Relaxed structures: W2MoSe2Te4

In W2MoSe2Te4, every W atom was replaced by Ti, Sn or Re. Each began in the structure of W2MoSe2Te4, and the atoms and the lattice relaxed within its symmetry.

W2MoSe2Te4 (P3m1), relaxed in rVV10:
{"group": "P3m1", "cell": {"a": 3.508, "c": 21.434}, "sites": [["Mo", "1b", "1/3", "2/3", 0.6665], ["Se", "1b", "1/3", "2/3", 0.2715], ["Se", "1b", "1/3", "2/3", 0.4249], ["Te", "1a", 0, 0, 0.5798], ["Te", "1a", 0, 0, 0.7533], ["Te", "1b", "1/3", "2/3", 0.0902], ["Te", "1b", "1/3", "2/3", 0.916], ["W", "1a", 0, 0, 0.0031], ["W", "1a", 0, 0, 0.3482]]}

Ti2MoSe2Te4 (P3m1), relaxed in rVV10:
{"group": "P3m1", "cell": {"a": 3.637, "c": 20.653}, "sites": [["Mo", "1b", "1/3", "2/3", 0.6651], ["Se", "1b", "1/3", "2/3", 0.2701], ["Se", "1b", "1/3", "2/3", 0.4243], ["Te", "1a", 0, 0, 0.5776], ["Te", "1a", 0, 0, 0.7526], ["Te", "1b", "1/3", "2/3", 0.0945], ["Te", "1b", "1/3", "2/3", 0.9169], ["Ti", "1a", 0, 0, 0.006], ["Ti", "1a", 0, 0, 0.3464]]}

Sn2MoSe2Te4 (P3m1), unstable to distortion according to a learned potential, relaxed in rVV10:
{"group": "P3m1", "cell": {"a": 3.751, "c": 21.505}, "sites": [["Mo", "1b", "1/3", "2/3", 0.6569], ["Se", "1b", "1/3", "2/3", 0.2737], ["Se", "1b", "1/3", "2/3", 0.4382], ["Sn", "1a", 0, 0, 0.0056], ["Sn", "1a", 0, 0, 0.3557], ["Te", "1a", 0, 0, 0.5746], ["Te", "1a", 0, 0, 0.7391], ["Te", "1b", "1/3", "2/3", 0.1114], ["Te", "1b", "1/3", "2/3", 0.8984]]}

Ti2MoSe2Te4 (P3m1), held on the lattice of W2MoSe2Te4, relaxed in rVV10:
{"group": "P3m1", "cell": {"a": 3.508, "c": 21.459}, "sites": [["Mo", "1b", "1/3", "2/3", 0.6654], ["Se", "1b", "1/3", "2/3", 0.2713], ["Se", "1b", "1/3", "2/3", 0.4233], ["Te", "1a", 0, 0, 0.5785], ["Te", "1a", 0, 0, 0.7521], ["Te", "1b", "1/3", "2/3", 0.0942], ["Te", "1b", "1/3", "2/3", 0.9163], ["Ti", "1a", 0, 0, 0.0052], ["Ti", "1a", 0, 0, 0.3472]]}
